Relaxed structures: HfZrO4

Films of HfZrO4 were cut with (001) or (010) faces. Each has the bulk's composition, and bare surfaces. Indices refer to the conventional cell of the ordered crystal (P21/c). On the tetragonal axes of the simpler crystal in which Zr and Hf aren't told apart, (001) is of the type {101} and (010) is of the type {100}. The in-plane lattice was held at the bulk's, and all atoms relaxed.

The (001) surface of HfZrO4 (P21/c), 10.8 Å film, relaxed in PBE (VASP):
24
Lattice="5.8611 0 0 0 4.8812 0 0 0 22.7776" pbc="T T F"
O 3.891 1.035 6.58
O 0.978 1.387 6.57
Hf 2.327 0.194 7.446
Zr 5.264 2.22 7.389
O 3.471 3.416 8.149
O 0.57 3.945 8.118
O 2.152 0.973 9.259
O 5.071 1.502 9.266
Hf 3.365 2.543 10.001
Zr 0.413 4.757 10.009
O 1.687 3.367 10.87
O 4.593 3.947 10.896
O 0.367 0.926 11.908
O 3.322 1.506 11.881
Hf 4.55 0.102 12.777
Zr 1.641 2.316 12.769
O 5.763 3.414 13.519
O 2.844 3.943 13.512
O 4.444 0.976 14.629
O 1.484 1.504 14.66
Hf 5.589 2.635 15.331
Zr 2.652 4.661 15.389
O 4.024 3.476 16.198
O 1.076 3.827 16.208

The (010) surface of HfZrO4 (P21/c), 9.8 Å film, relaxed in PBE (VASP):
24
Lattice="5.8599 -0.0018 0 -2.2635 5.4064 0 0 0 22.2303" pbc="T T F"
O 0.277 1.752 6.461
O 2.1 4.464 6.455
Zr 1.646 2.802 7.441
Hf 5.722 0.092 7.489
O 1.754 0.738 8.324
O 3.595 3.5 8.321
O 4.604 0.819 8.949
O 0.576 3.53 8.978
Hf 2.851 0.049 9.872
Zr 4.625 2.772 9.897
O 2.988 1.882 10.817
O -1.037 4.618 10.85
O 0.058 1.883 11.414
O 1.893 4.617 11.38
Zr 1.695 2.773 12.333
Hf 5.781 0.048 12.358
O 1.674 0.82 13.281
O 3.506 3.529 13.252
O 4.684 0.737 13.906
O 0.665 3.501 13.909
Hf 2.792 0.093 14.741
Zr 4.576 2.801 14.79
O 3.207 1.751 15.769
O -0.83 4.464 15.775
